Relaxed structures: Nb3Au2

In Nb3Au2, every Au atom was replaced by Zn or Pt. Each began in the structure of Nb3Au2, and the atoms and the lattice relaxed within its symmetry.

Nb3Au2 (I4/mmm), relaxed in SOGGA (VASP):
{"group": "I4/mmm", "cell": {"a": 3.36, "c": 15.101}, "sites": [["Au", "4e", 0, 0, 0.1999], ["Nb", "2a", 0, 0, 0], ["Nb", "4e", 0, 0, 0.3993]]}

Nb3Zn2 (I4/mmm), relaxed in PBEsol (our DFT code):
{"group": "I4/mmm", "cell": {"a": 3.327, "c": 14.766}, "sites": [["Nb", "2a", 0, 0, 0], ["Nb", "4e", 0, 0, 0.4017], ["Zn", "4e", 0, 0, 0.2043]]}

Nb3Zn2 (I4/mmm), relaxed in SOGGA (VASP):
{"group": "I4/mmm", "cell": {"a": 3.311, "c": 14.751}, "sites": [["Nb", "2a", 0, 0, 0], ["Nb", "4e", 0, 0, 0.4017], ["Zn", "4e", 0, 0, 0.2044]]}

Nb3Zn2 (I4/mmm), relaxed in r2SCAN+SOC (our DFT code):
{"group": "I4/mmm", "cell": {"a": 3.352, "c": 14.913}, "sites": [["Nb", "2a", 0, 0, 0], ["Nb", "4e", 0, 0, 0.4021], ["Zn", "4e", 0, 0, 0.2043]]}

Nb3Pt2 (I4/mmm), relaxed in PBEsol (our DFT code):
{"group": "I4/mmm", "cell": {"a": 3.335, "c": 14.989}, "sites": [["Nb", "2a", 0, 0, 0], ["Nb", "4e", 0, 0, 0.3912], ["Pt", "4e", 0, 0, 0.197]]}

Nb3Pt2 (I4/mmm), relaxed in SOGGA (VASP):
{"group": "I4/mmm", "cell": {"a": 3.321, "c": 14.94}, "sites": [["Nb", "2a", 0, 0, 0], ["Nb", "4e", 0, 0, 0.3912], ["Pt", "4e", 0, 0, 0.1974]]}

Nb3Pt2 (I4/mmm), relaxed in r2SCAN+SOC (our DFT code):
{"group": "I4/mmm", "cell": {"a": 3.358, "c": 15.102}, "sites": [["Nb", "2a", 0, 0, 0], ["Nb", "4e", 0, 0, 0.3907], ["Pt", "4e", 0, 0, 0.1965]]}

Nb3Zn2 (I4/mmm), held on the lattice of Nb3Au2, relaxed in r2SCAN (our DFT code):
{"group": "I4/mmm", "cell": {"a": 3.401, "c": 15.292}, "sites": [["Nb", "2a", 0, 0, 0], ["Nb", "4e", 0, 0, 0.4044], ["Zn", "4e", 0, 0, 0.2032]]}

Nb3Zn2 (I4/mmm), held on the lattice of Nb3Au2, relaxed in PBEsol (our DFT code):
{"group": "I4/mmm", "cell": {"a": 3.374, "c": 15.16}, "sites": [["Nb", "2a", 0, 0, 0], ["Nb", "4e", 0, 0, 0.4039], ["Zn", "4e", 0, 0, 0.2031]]}

Nb3Zn2 (I4/mmm), held on the lattice of Nb3Au2, relaxed in SOGGA (VASP):
{"group": "I4/mmm", "cell": {"a": 3.36, "c": 15.098}, "sites": [["Nb", "2a", 0, 0, 0], ["Nb", "4e", 0, 0, 0.4037], ["Zn", "4e", 0, 0, 0.2034]]}

Nb3Zn2 (I4/mmm), held on the lattice of Nb3Au2, relaxed in r2SCAN+SOC (our DFT code):
{"group": "I4/mmm", "cell": {"a": 3.4, "c": 15.247}, "sites": [["Nb", "2a", 0, 0, 0], ["Nb", "4e", 0, 0, 0.404], ["Zn", "4e", 0, 0, 0.2032]]}
